Computed properties of Cu2Br3Cl (Pm)

This crystal was built from Ag2Br3Cl (Pm) by replacing Ag by Cu.

Method
The geometry is from rVV10 (our DFT code, 420 eV cutoff) under symmetry constraints. Values from r2SCAN+D3(BJ) (our DFT code) and the hybrid HSE06+D3(BJ) (our DFT code) follow a separate relaxation.

Computing times, on virtual CPUs of a shared AMD EPYC server
Method | k-points | One run
rVV10 (our DFT code) | 7×11×7 | 3.1 min on 1 CPU
r2SCAN+D3(BJ) (our DFT code) | 7×11×7 | 2.3 min on 1 CPU
HSE06+D3(BJ) (our DFT code) | 6×9×6 | 2 min on 8 CPUs
PBEsol+DMFT (w2dynamics) | 10×6×6 | not given
One run is the wall time to compute the 6-atom cell from scratch, at fixed geometry with those k-points, plus any analysis of its bands, orbitals and charges, which differs between methods. DMFT's k-points and times are for primitive cells, which can have fewer atoms, and one run covers its bands and all the iterations of its loop.

The formation energy's elemental references include the Br2 molecule. HSE06+D3(BJ) (our DFT code): In tests on layered crystals, this functional made a layer's own lattice about 1% too small, and put the layers about 3% too close. Bulk Cu2Br3Cl was computed with parallel spins. At its relaxed geometry under rVV10, the lower of two antiparallel starts ends within 15 meV per magnetic atom, so the true order is left open. The geometry comes from the rVV10 functional, which tends to make lattice constants too large, by up to about 3%. A review of the runs doubts the band gap from PBEsol+DMFT (w2dynamics), as the run may have ended in a false, metastable or unconverged electronic or spin state.

Properties
Band gap (eV): rVV10 gives 0.00, r2SCAN+D3(BJ) gives 0.16
Formation energy (eV/atom): rVV10 gives −0.593
Spin moment per atom (μB): rVV10 gives 0.12, r2SCAN+D3(BJ) gives 0.33, HSE06+D3(BJ) gives 0.33
Volume per atom (Å³): rVV10 gives 24.68
Bulk modulus (GPa): rVV10 gives 21

It has no band gap in rVV10, and the states at the Fermi level are mainly Br p and Cu d. BEEF-vdW in the program VASP disagrees on the volume per atom, giving 28.71 Å³. Dynamical mean-field theory (PBEsol+DMFT in w2dynamics; U = 9.4 eV and J = 0.98 eV on Cu d; a static U of 3 eV on Br p and 4 eV on Cl p) describes the paramagnet at 600 K. Such results depend on U and J, and some true Mott insulators stay metals. The paramagnet is a Fermi liquid. It has a mass enhancement of 1.0 and no large unscreened d moment.

Stability
At 0 K, rVV10 finds no imaginary vibration at the zone centre.

Structure
The crystal is monoclinic, Pm (No. 6), with a = 6.815 Å, b = 3.480 Å, c = 7.004 Å, β = 117.0°. Its sites are Cl 1b (0.771, 1/2, 0.000); Br 1a (0.755, 0, 0.491), 1a (0.264, 0, 0.513), 1b (0.252, 1/2, 0.998); Cu 1a (0.997, 0, 0.000), 1b (0.507, 1/2, 0.498).